Relaxed structures: WMo3CrC5

In WMo3CrC5, one Cr atom in 5 was replaced by Co or Cu. All runs used one cell of 50 atoms, in which the atoms and the lattice relaxed.

WMo3CrC5 (Amm2), relaxed in HSE06:
{"group": "Amm2", "cell": {"a": 2.775, "b": 2.857, "c": 24.606}, "sites": [["C", "2b", 0.5, 0, 0.0618], ["C", "2b", 0.5, 0, 0.2668], ["C", "2b", 0.5, 0, 0.4711], ["C", "2b", 0.5, 0, 0.6643], ["C", "2b", 0.5, 0, 0.8694], ["Cr", "2a", 0, 0, 0], ["Mo", "2a", 0, 0, 0.4039], ["Mo", "2a", 0, 0, 0.5958], ["Mo", "2a", 0, 0, 0.8015], ["W", "2a", 0, 0, 0.1988]]}

Co substituting for Cr in WMo3CrC5 (Amm2), 1 in 5, relaxed in r2SCAN:
50
Lattice="5.5807 2.8808 0 2.7895 -5.7597 0 -2.7904 -1.4404 -12.396" pbc="T T T"
C 1.412 -5.703 -11.655
C -1.39 -2.92 -11.661
C 1.395 -2.88 -11.668
C 4.179 -2.84 -11.661
C 1.378 -0.057 -11.655
Mo -0.001 -5.757 -10.021
Mo 0 -2.878 -10.005
Mo 2.79 -2.882 -10.005
Mo 0 0 -10
Mo 2.791 -0.003 -10.021
C 1.387 -4.323 -9.151
C 4.189 -4.321 -9.153
C -1.4 -1.439 -9.153
C 1.403 -1.437 -9.151
C 4.185 -1.439 -9.154
Mo -0.001 -4.32 -7.466
Mo 2.789 -4.32 -7.463
Mo 0 -1.439 -7.463
Mo 2.79 -1.44 -7.466
Mo 2.79 1.44 -7.467
C 1.396 -5.76 -6.603
C 1.395 -2.88 -6.603
C 4.184 -2.88 -6.606
C 1.394 0 -6.603
C 4.186 0.001 -6.606
W 2.789 -2.88 -4.931
W 5.58 -2.88 -4.932
W 0 0 -4.93
W 2.79 0.001 -4.932
W 5.581 0.001 -4.931
C 1.397 -4.319 -4.077
C 4.183 -4.318 -4.077
C 1.393 -1.441 -4.077
C 4.185 -1.439 -4.082
C 4.187 1.439 -4.077
Mo 2.79 -4.33 -2.382
Mo 2.79 -1.442 -2.388
Mo 5.58 -1.437 -2.388
Mo 2.79 1.44 -2.38
Mo 5.58 1.451 -2.382
C 1.395 -2.88 -1.551
C 6.976 -2.882 -1.564
C 1.394 0.003 -1.564
C 4.185 -2.873 -1.545
C 4.185 -0.006 -1.545
Cr 2.781 -2.87 -0.002
Cr 5.568 -2.887 -0.008
Co 0 0 -0.025
Cr 2.802 0.008 -0.008
Cr 5.589 -0.009 -0.002

Co substituting for Cr in WMo3CrC5 (Amm2), 1 in 5, relaxed in PBEsol:
50
Lattice="5.5602 2.8622 0 2.7795 -5.7231 0 -2.7801 -1.4311 -12.3143" pbc="T T T"
C 1.405 -5.671 -11.583
C -1.383 -2.9 -11.588
C 1.39 -2.862 -11.595
C 4.163 -2.823 -11.588
C 1.375 -0.052 -11.583
Mo -0.001 -5.722 -9.957
Mo 2.781 -0.001 -9.957
Mo 0 -2.86 -9.941
Mo 2.78 -2.863 -9.941
Mo 0 0 -9.938
C 1.383 -4.296 -9.093
C 4.174 -4.293 -9.093
C -1.394 -1.43 -9.093
C 1.397 -1.427 -9.093
C 4.17 -1.43 -9.095
Mo -0.001 -4.293 -7.42
Mo 2.779 -4.293 -7.417
Mo 0 -1.43 -7.417
Mo 2.78 -1.43 -7.42
Mo 2.78 1.431 -7.421
C 1.391 -5.723 -6.563
C 1.39 -2.862 -6.564
C 4.169 -2.862 -6.566
C 1.389 0 -6.563
C 4.171 0.001 -6.566
W 2.779 -2.862 -4.898
W 5.56 -2.862 -4.899
W 0 0 -4.896
W 2.78 0.001 -4.899
W 5.561 0.001 -4.898
C 1.392 -4.291 -4.045
C 4.168 -4.291 -4.044
C 1.388 -1.432 -4.045
C 4.17 -1.43 -4.05
C 4.172 1.43 -4.044
Mo 2.78 -4.302 -2.361
Mo 2.78 -1.433 -2.369
Mo 5.56 -1.428 -2.369
Mo 2.78 1.431 -2.361
Mo 5.559 1.441 -2.361
C 1.39 -2.862 -1.538
C 4.17 -2.855 -1.533
C 6.948 -2.863 -1.549
C 1.391 0.003 -1.549
C 4.17 -0.006 -1.533
Cr 2.772 -2.852 -0.003
Cr 5.549 -2.867 -0.007
Co 0 0 -0.021
Cr 2.791 0.006 -0.007
Cr 5.568 -0.009 -0.003

Co substituting for Cr in WMo3CrC5 (Amm2), 1 in 5, relaxed in HSE06:
50
Lattice="5.5511 2.8597 0 2.7732 -5.7148 0 -2.7755 -1.4299 -12.2993" pbc="T T T"
C 1.407 -5.656 -11.573
C -1.395 -2.894 -11.586
C 1.387 -2.857 -11.589
C 4.168 -2.821 -11.586
C 1.366 -0.059 -11.573
Mo -0.002 -5.712 -9.947
Mo -0.001 -2.855 -9.934
Mo 2.774 -2.86 -9.934
Mo 0 0 -9.924
Mo 2.775 -0.003 -9.947
C 1.379 -4.288 -9.084
C 4.166 -4.286 -9.085
C -1.393 -1.429 -9.085
C 1.394 -1.427 -9.084
C 4.162 -1.428 -9.088
Mo -0.002 -4.287 -7.412
Mo 2.773 -4.287 -7.41
Mo 0 -1.428 -7.41
Mo 2.775 -1.428 -7.412
Mo 2.776 1.43 -7.414
C 1.387 -5.716 -6.556
C 1.387 -2.857 -6.556
C 4.16 -2.857 -6.56
C 1.386 0.001 -6.556
C 4.164 0.002 -6.56
W 2.774 -2.857 -4.89
W 5.55 -2.857 -4.892
W 0 0 -4.89
W 2.774 0.002 -4.892
W 5.55 0.002 -4.89
C 1.388 -4.285 -4.034
C 4.159 -4.283 -4.034
C 1.385 -1.429 -4.034
C 4.162 -1.428 -4.038
C 4.165 1.428 -4.034
Mo 2.774 -4.297 -2.357
Mo 2.774 -1.43 -2.362
Mo 5.55 -1.425 -2.362
Mo 2.776 1.43 -2.353
Mo 5.55 1.442 -2.357
C 1.387 -2.857 -1.528
C 6.941 -2.861 -1.542
C 4.161 -2.849 -1.522
C 1.383 0.006 -1.542
C 4.164 -0.006 -1.522
Cr 5.532 -2.869 -0.009
Cr 2.764 -2.843 -0.002
Co 0 0 -0.023
Cr 2.792 0.014 -0.009
Cr 5.56 -0.012 -0.002

Cu substituting for Cr in WMo3CrC5 (Amm2), 1 in 5, relaxed in r2SCAN:
50
Lattice="5.5867 2.8898 0 2.7942 -5.7812 0 -2.7933 -1.4449 -12.4123" pbc="T T T"
Cr -0.003 -4.323 -12.404
Cr 2.797 -1.459 -12.404
C 1.397 -2.891 -11.67
C 1.471 -5.644 -11.635
C -1.33 -2.991 -11.647
C 4.125 -2.791 -11.647
C 1.323 -0.137 -11.635
Mo 0.001 -5.77 -10.033
Mo 0.004 -2.896 -10.003
Mo 2.791 -2.886 -10.003
Mo 0 0 -9.997
Mo 2.793 -0.011 -10.033
C 1.38 -4.338 -9.153
C 4.201 -4.338 -9.16
C -1.406 -1.443 -9.16
C 1.414 -1.443 -9.153
C 4.19 -1.446 -9.152
Mo 0 -4.337 -7.474
Mo 2.793 -4.336 -7.469
Mo 0.001 -1.445 -7.469
Mo 2.794 -1.444 -7.474
Mo 2.793 1.445 -7.477
C 1.4 -5.782 -6.615
C 1.397 -2.891 -6.613
C 4.189 -2.891 -6.618
C 1.395 0.001 -6.615
C 4.192 0 -6.618
W 2.794 -2.892 -4.94
W 5.589 -2.889 -4.946
W 0 0 -4.942
W 2.792 -0.002 -4.946
W 5.587 0 -4.94
C 1.401 -4.331 -4.098
C 4.188 -4.334 -4.094
C 1.393 -1.45 -4.098
C 4.19 -1.446 -4.098
C 4.193 1.443 -4.094
Mo 2.796 -4.347 -2.39
Mo 2.796 -1.449 -2.402
Mo 5.585 -1.442 -2.402
Mo 2.793 1.445 -2.401
Mo 5.585 1.456 -2.39
C 1.397 -2.891 -1.561
C 6.937 -2.888 -1.636
C 1.444 -0.003 -1.636
C 4.197 -2.883 -1.546
C 4.183 -0.009 -1.546
Cr 5.6 -2.881 0.001
Cu 0 0 -0.008
Cr 2.781 -0.01 0.001

Cu substituting for Cr in WMo3CrC5 (Amm2), 1 in 5, relaxed in PBEsol:
50
Lattice="5.5661 2.8712 0 2.7839 -5.7443 0 -2.783 -1.4356 -12.3264" pbc="T T T"
Cr -0.002 -4.295 -12.321
Cr 2.786 -1.45 -12.321
C 1.46 -5.611 -11.56
C -1.334 -2.973 -11.57
C 1.392 -2.872 -11.594
C 4.118 -2.771 -11.57
C 1.324 -0.133 -11.56
Mo 0.001 -5.735 -9.966
Mo 2.782 -0.009 -9.966
Mo 0.003 -2.877 -9.938
Mo 2.781 -2.868 -9.938
Mo 0 0 -9.932
C 1.377 -4.311 -9.093
C 4.184 -4.31 -9.098
C -1.4 -1.434 -9.098
C 1.407 -1.434 -9.093
C 4.175 -1.437 -9.092
Mo 0 -4.309 -7.425
Mo 2.783 -4.308 -7.421
Mo 0.001 -1.436 -7.421
Mo 2.784 -1.435 -7.425
Mo 2.783 1.436 -7.428
C 1.394 -5.745 -6.573
C 1.392 -2.872 -6.572
C 4.174 -2.873 -6.576
C 1.39 0.001 -6.573
C 4.176 0 -6.576
W 2.784 -2.873 -4.904
W 5.568 -2.871 -4.91
W 0 0 -4.906
W 2.782 -0.002 -4.91
W 5.566 0 -4.904
C 1.396 -4.304 -4.063
C 4.173 -4.307 -4.059
C 1.388 -1.44 -4.063
C 4.175 -1.437 -4.064
C 4.177 1.434 -4.059
Mo 2.786 -4.319 -2.366
Mo 2.786 -1.441 -2.382
Mo 5.564 -1.432 -2.382
Mo 2.783 1.436 -2.379
Mo 5.564 1.445 -2.366
C 6.913 -2.869 -1.618
C 1.437 -0.004 -1.618
C 1.392 -2.872 -1.548
C 4.182 -2.864 -1.533
C 4.168 -0.009 -1.533
Cr 5.579 -2.861 0.001
Cu 0 0 -0.003
Cr 2.771 -0.012 0.001

Cu substituting for Cr in WMo3CrC5 (Amm2), 1 in 5, relaxed in HSE06:
50
Lattice="5.5583 2.8692 0 2.779 -5.738 0 -2.7792 -1.4346 -12.3183" pbc="T T T"
Cr -0.002 -4.294 -12.308
Cr 2.781 -1.444 -12.308
C 1.48 -5.585 -11.551
C -1.316 -2.98 -11.568
C 1.389 -2.869 -11.591
C 4.095 -2.758 -11.568
C 1.299 -0.153 -11.551
Mo 0.001 -5.726 -9.961
Mo 2.778 -0.012 -9.961
Mo 0.004 -2.874 -9.93
Mo 2.775 -2.864 -9.93
Mo 0 0 -9.919
C 1.37 -4.306 -9.086
C 4.179 -4.305 -9.094
C -1.4 -1.433 -9.094
C 1.409 -1.432 -9.086
C 4.169 -1.434 -9.086
Mo 0 -4.305 -7.422
Mo 2.778 -4.304 -7.417
Mo 0.001 -1.434 -7.417
Mo 2.779 -1.433 -7.422
Mo 2.779 1.435 -7.425
C 1.393 -5.739 -6.57
C 1.389 -2.869 -6.568
C 4.167 -2.869 -6.574
C 1.386 0.002 -6.57
C 4.17 0 -6.574
W 2.779 -2.87 -4.901
W 5.56 -2.867 -4.908
W 0 0 -4.902
W 2.778 -0.002 -4.908
W 5.558 0.001 -4.901
C 1.393 -4.299 -4.057
C 4.166 -4.301 -4.053
C 1.386 -1.439 -4.057
C 4.169 -1.434 -4.057
C 4.171 1.432 -4.053
Mo 2.783 -4.316 -2.367
Mo 2.782 -1.441 -2.377
Mo 5.555 -1.428 -2.377
Mo 2.779 1.435 -2.376
Mo 5.555 1.448 -2.367
C 6.898 -2.866 -1.63
C 1.439 -0.003 -1.63
C 1.389 -2.869 -1.539
C 4.177 -2.859 -1.524
C 4.16 -0.01 -1.524
Cr 5.578 -2.86 0.001
Cu 0 0 -0.007
Cr 2.759 -0.009 0.001
